Hexagonal WPtS2Te2 from first principles

This crystal was built from MoReS2Te2 (P-6m2; itself made from MoS2 by substitution) by replacing Mo by Ta, then replacing Ta by W, then replacing Re by Pt.

Method
We optimised the atoms and lattice with plane-wave PBE+D3(BJ), keeping the symmetry. For comparison we relaxed it with r2SCAN+D3(BJ).

Computing times, on virtual CPUs of a shared Intel Xeon (Granite Rapids) server
Method | k-points | One run
PBE+D3(BJ) | 13×13×3 | 52 s on 1 CPU
r2SCAN+D3(BJ) | 13×13×3 | 40 s on 1 CPU
One run is the wall time to compute the 6-atom cell from scratch, at fixed geometry with those k-points, plus any analysis of its bands, orbitals and charges, which differs between methods.

A machine-learned potential finds that this structure, once disturbed, distorts and gains at least 45 meV per atom. The density of states is a broadened average over interpolated bands, and can be 20% or more from the value at the Fermi level itself. The formation energy's elemental references include the S8 molecule.

Structure
{"space_group": "P-6m2 (No. 187)", "abc_angstrom": [3.483, 3.483, 11.991], "angles": [90, 90, 120], "sites": [["S", "2h", 0.3333, 0.6667, 0.1155], ["W", "1d", 0.3333, 0.6667, 0.5], ["Te", "2i", 0.6667, 0.3333, 0.3471], ["Pt", "1e", 0.6667, 0.3333, 0]]}

Stability
At 0 K, PBE+D3(BJ) finds a vibration that is very soft or unstable. In PBE+D3(BJ) it is unstable against its elements.

Properties
Property | Method and value
Formation energy (eV/atom) | PBE+D3(BJ) gives 0.027, r2SCAN+D3(BJ) gives 0.027
Volume per atom (Å³) | PBE+D3(BJ) gives 21.00, r2SCAN+D3(BJ) gives 21.99
Density of states at E_F (states/eV per atom) | PBE+D3(BJ) gives 0.55, r2SCAN+D3(BJ) gives 0.51

It has no band gap in PBE+D3(BJ), and the states at the Fermi level are mainly S p and Pt d.